Relaxed structures: AgGaTe2

Films of AgGaTe2 with (11-20) faces were cut to different thicknesses. Each has the bulk's composition, and bare surfaces. Indices refer to the conventional cell of the ordered crystal (R3m). The in-plane lattice was held at the bulk's, and all atoms relaxed.

The (11-20) surface of AgGaTe2 (R3m), 4.4 Å film, relaxed in r2SCAN:
8
Lattice="7.6726 0.0194 0 -2.6288 7.292 0 0 0 15.2215" pbc="T T F"
Te -1.224 6.128 5.963
Te 3.793 2.58 6.676
Ga 3.274 0.052 7.133
Ag -1.354 3.845 7.419
Ag -0.04 0.198 7.802
Ga 1.96 3.698 8.089
Te 2.479 6.226 8.545
Te 0.09 2.482 9.258

The (11-20) surface of AgGaTe2 (R3m), 4.4 Å film, relaxed in PBEsol:
8
Lattice="7.5646 0.0004 0 -2.6097 7.2391 0 0 0 15.2215" pbc="T T F"
Te -1.234 6.042 5.987
Te 3.753 2.592 6.651
Ga 3.213 0.079 7.156
Ag -1.337 3.778 7.413
Ag -0.032 0.159 7.808
Ga 1.908 3.698 8.066
Te 2.448 6.211 8.57
Te 0.071 2.423 9.234

The (11-20) surface of AgGaTe2 (R3m), 4.4 Å film, relaxed in r2SCAN+SOC:
8
Lattice="7.6656 0.0127 0 -2.6327 7.3029 0 0 0 15.2215" pbc="T T F"
Te -1.23 6.133 5.963
Te 3.788 2.582 6.675
Ga 3.268 0.053 7.137
Ag -1.352 3.848 7.418
Ag -0.036 0.197 7.803
Ga 1.951 3.704 8.085
Te 2.472 6.233 8.547
Te 0.086 2.481 9.259

The (11-20) surface of AgGaTe2 (R3m), 6.7 Å film, relaxed in r2SCAN:
12
Lattice="7.6726 0.0194 0 -2.6288 7.292 0 0 0 17.4429" pbc="T T F"
Te -1.288 6.354 6.037
Te 3.619 2.71 6.543
Ga 3.333 0.175 7.062
Ag 6.062 3.94 7.172
Te -0.063 2.337 8.721
Ga 2.242 3.43 8.721
Te 2.464 6.251 8.721
Ag -1.911 6.768 8.721
Ag 6.062 3.94 10.271
Ga 3.333 0.175 10.381
Te 3.619 2.71 10.9
Te -1.288 6.354 11.406

The (11-20) surface of AgGaTe2 (R3m), 6.7 Å film, relaxed in PBEsol:
12
Lattice="7.5646 0.0004 0 -2.6097 7.2391 0 0 0 17.4429" pbc="T T F"
Te -1.312 6.306 6.09
Te 3.572 2.674 6.543
Ga 3.305 0.155 7.128
Ag 5.94 3.896 7.19
Te -0.098 2.322 8.721
Ga 2.22 3.397 8.721
Te 2.516 6.179 8.721
Ag -1.946 6.751 8.721
Ga 3.305 0.155 10.315
Ag 5.94 3.896 10.253
Te 3.572 2.674 10.899
Te -1.312 6.306 11.353

The (11-20) surface of AgGaTe2 (R3m), 6.7 Å film, relaxed in r2SCAN+SOC:
12
Lattice="7.6656 0.0127 0 -2.6327 7.3029 0 0 0 17.4429" pbc="T T F"
Te -1.295 6.361 6.035
Te 3.615 2.709 6.542
Ga 3.328 0.174 7.069
Ag 6.054 3.943 7.177
Te -0.067 2.337 8.721
Ga 2.239 3.433 8.721
Te 2.461 6.255 8.721
Ag -1.917 6.776 8.721
Ag 6.054 3.943 10.266
Ga 3.328 0.174 10.374
Te 3.615 2.709 10.901
Te -1.295 6.361 11.408

The (11-20) surface of AgGaTe2 (R3m), 8.9 Å film, relaxed in r2SCAN:
16
Lattice="7.6726 0.0194 0 -2.6288 7.292 0 0 0 19.6644" pbc="T T F"
Te -1.245 6.298 5.784
Te 3.623 2.684 6.68
Ga 3.182 0.124 7.13
Ag 6.079 4.037 7.204
Ag -2.177 7.042 8.277
Ga 2.246 3.526 8.742
Te 2.409 6.319 8.707
Te -0.095 2.491 8.874
Te -1.409 6.137 10.79
Ga 0.932 7.172 10.922
Te 3.723 2.673 10.957
Ag -0.863 3.396 11.387
Ag 7.393 0.391 12.461
Ga 1.868 3.771 12.534
Te 2.309 6.33 12.984
Te 0.069 2.652 13.88

The (11-20) surface of AgGaTe2 (R3m), 8.9 Å film, relaxed in PBEsol:
16
Lattice="7.5646 0.0004 0 -2.6097 7.2391 0 0 0 19.6644" pbc="T T F"
Te -1.298 6.213 5.857
Te 3.583 2.652 6.689
Ga 3.106 0.112 7.203
Ag 5.975 3.945 7.239
Ag -2.222 7.018 8.301
Te 2.435 6.286 8.711
Ga 2.257 3.517 8.766
Te -0.09 2.478 8.906
Te -1.394 6.098 10.758
Ga 0.952 7.137 10.898
Te 3.739 2.667 10.954
Ag -0.918 3.398 11.364
Ag 7.28 0.325 12.426
Ga 1.801 3.731 12.461
Te 2.278 6.271 12.976
Te 0.006 2.594 13.807

The (11-20) surface of AgGaTe2 (R3m), 8.9 Å film, relaxed in r2SCAN+SOC:
16
Lattice="7.6656 0.0127 0 -2.6327 7.3029 0 0 0 19.6644" pbc="T T F"
Te -1.255 6.303 5.784
Te 3.618 2.684 6.676
Ga 3.172 0.124 7.136
Ag 6.072 4.035 7.207
Ag -2.181 7.053 8.278
Ga 2.246 3.531 8.742
Te 2.404 6.326 8.705
Te -0.096 2.492 8.874
Te -1.413 6.144 10.79
Ga 0.93 7.182 10.922
Te 3.721 2.675 10.959
Ag -0.865 3.401 11.386
Ag 7.388 0.384 12.458
Ga 1.856 3.775 12.529
Te 2.302 6.335 12.988
Te 0.062 2.651 13.881

The (11-20) surface of AgGaTe2 (R3m), 11.1 Å film, relaxed in r2SCAN:
20
Lattice="7.6726 0.0194 0 -2.6288 7.292 0 0 0 21.8858" pbc="T T F"
Te -1.231 6.384 5.827
Te 3.605 2.709 6.687
Ag 6.023 4.076 7.094
Ga 3.21 0.165 7.189
Ag -2.129 7.042 8.364
Te -0.14 2.49 8.672
Ga 2.196 3.479 8.777
Te 2.419 6.294 8.787
Te 3.674 2.68 10.943
Ag 6.398 3.537 10.943
Te -1.399 6.278 10.943
Ga 0.995 7.18 10.943
Ga 2.196 3.479 13.109
Te 2.419 6.294 13.099
Te -0.14 2.49 13.213
Ag -2.129 7.042 13.522
Ga 3.21 0.165 14.696
Ag 6.023 4.076 14.792
Te 3.605 2.709 15.199
Te -1.231 6.384 16.058

The (11-20) surface of AgGaTe2 (R3m), 11.1 Å film, relaxed in PBEsol:
20
Lattice="7.5646 0.0004 0 -2.6097 7.2391 0 0 0 21.8858" pbc="T T F"
Te -1.304 6.313 5.928
Te 3.542 2.663 6.698
Ag 5.895 3.988 7.134
Ga 3.138 0.14 7.278
Ag -2.182 7.007 8.429
Te -0.156 2.478 8.706
Ga 2.187 3.459 8.805
Te 2.456 6.244 8.794
Te 3.678 2.67 10.943
Ag -1.242 3.531 10.943
Te -1.358 6.245 10.943
Ga 1.045 7.143 10.943
Ga 2.187 3.459 13.081
Te 2.456 6.244 13.092
Te -0.156 2.478 13.18
Ag -2.182 7.007 13.457
Ga 3.138 0.14 14.608
Ag 5.895 3.988 14.752
Te 3.542 2.663 15.188
Te -1.304 6.313 15.958

The (11-20) surface of AgGaTe2 (R3m), 11.1 Å film, relaxed in r2SCAN+SOC:
20
Lattice="7.6656 0.0127 0 -2.6327 7.3029 0 0 0 21.8858" pbc="T T F"
Te -1.243 6.388 5.827
Te 3.599 2.707 6.682
Ag 6.015 4.075 7.1
Ga 3.201 0.164 7.194
Ag -2.136 7.053 8.365
Te -0.142 2.492 8.674
Ga 2.195 3.484 8.775
Te 2.416 6.301 8.783
Te 3.671 2.681 10.943
Ag 6.391 3.539 10.943
Te -1.4 6.286 10.943
Ga 0.997 7.19 10.943
Ga 2.195 3.484 13.111
Te 2.416 6.301 13.103
Te -0.142 2.492 13.212
Ag -2.136 7.053 13.521
Ga 3.201 0.164 14.692
Ag 6.015 4.075 14.786
Te 3.599 2.707 15.204
Te -1.243 6.388 16.059
